Relaxed structures: Nb8Ni2SnSi

Biaxial strain was applied to Nb8Ni2SnSi in the (110) plane. Positive strain is tensile. The atoms and the rest of the lattice relaxed, so that the only stress is the imposed one.

Nb8Ni2SnSi (P422), relaxed in r2SCAN (GPAW):
{"group": "P422", "cell": {"a": 6.308, "c": 5.08}, "sites": [["Nb", "8p", 0.1425, 0.3307, 0.7585], ["Ni", "1a", 0, 0, 0], ["Ni", "1b", 0, 0, 0.5], ["Si", "1c", 0.5, 0.5, 0], ["Sn", "1d", 0.5, 0.5, 0.5]]}

Nb8Ni2SnSi (P422), +0.75% biaxial strain in the (110) plane, relaxed in PBEsol (VASP):
{"group": "C222", "cell": {"a": 8.786, "b": 8.905, "c": 5.088}, "sites": [["Nb", "8l", 0.0943, 0.2364, 0.7423], ["Nb", "8l", 0.2364, 0.0952, 0.2588], ["Ni", "2a", 0, 0, 0], ["Ni", "2d", 0, 0, 0.5], ["Si", "2c", 0, 0.5, 0.5], ["Sn", "2b", 0, 0.5, 0]]}

Nb8Ni2SnSi (P422), +1.5% biaxial strain in the (110) plane, relaxed in PBEsol (VASP):
{"group": "C222", "cell": {"a": 8.733, "b": 8.972, "c": 5.126}, "sites": [["Nb", "8l", 0.094, 0.2363, 0.7426], ["Nb", "8l", 0.2362, 0.0958, 0.2595], ["Ni", "2a", 0, 0, 0], ["Ni", "2d", 0, 0, 0.5], ["Si", "2c", 0, 0.5, 0.5], ["Sn", "2b", 0, 0.5, 0]]}

Nb8Ni2SnSi (P422), +2.25% biaxial strain in the (110) plane, relaxed in PBEsol (VASP):
{"group": "C222", "cell": {"a": 8.679, "b": 9.038, "c": 5.164}, "sites": [["Nb", "8l", 0.0937, 0.2361, 0.743], ["Nb", "8l", 0.236, 0.0964, 0.2603], ["Ni", "2a", 0, 0, 0], ["Ni", "2d", 0, 0, 0.5], ["Si", "2c", 0, 0.5, 0.5], ["Sn", "2b", 0, 0.5, 0]]}

Nb8Ni2SnSi (P422), +2.25% biaxial strain in the (110) plane, relaxed in r2SCAN (GPAW):
{"group": "C222", "cell": {"a": 8.765, "b": 9.121, "c": 5.194}, "sites": [["Nb", "8l", 0.0933, 0.2362, 0.7423], ["Nb", "8l", 0.236, 0.0956, 0.2608], ["Ni", "2a", 0, 0, 0], ["Ni", "2d", 0, 0, 0.5], ["Si", "2c", 0, 0.5, 0.5], ["Sn", "2b", 0, 0.5, 0]]}

Nb8Ni2SnSi (P422), +2.25% biaxial strain in the (110) plane, other dimensions held, relaxed in PBEsol (VASP):
{"group": "C222", "cell": {"a": 8.839, "b": 9.038, "c": 5.164}, "sites": [["Nb", "8l", 0.0939, 0.2357, 0.7419], ["Nb", "8l", 0.2357, 0.0953, 0.2598], ["Ni", "2a", 0, 0, 0], ["Ni", "2d", 0, 0, 0.5], ["Si", "2c", 0, 0.5, 0.5], ["Sn", "2b", 0, 0.5, 0]]}
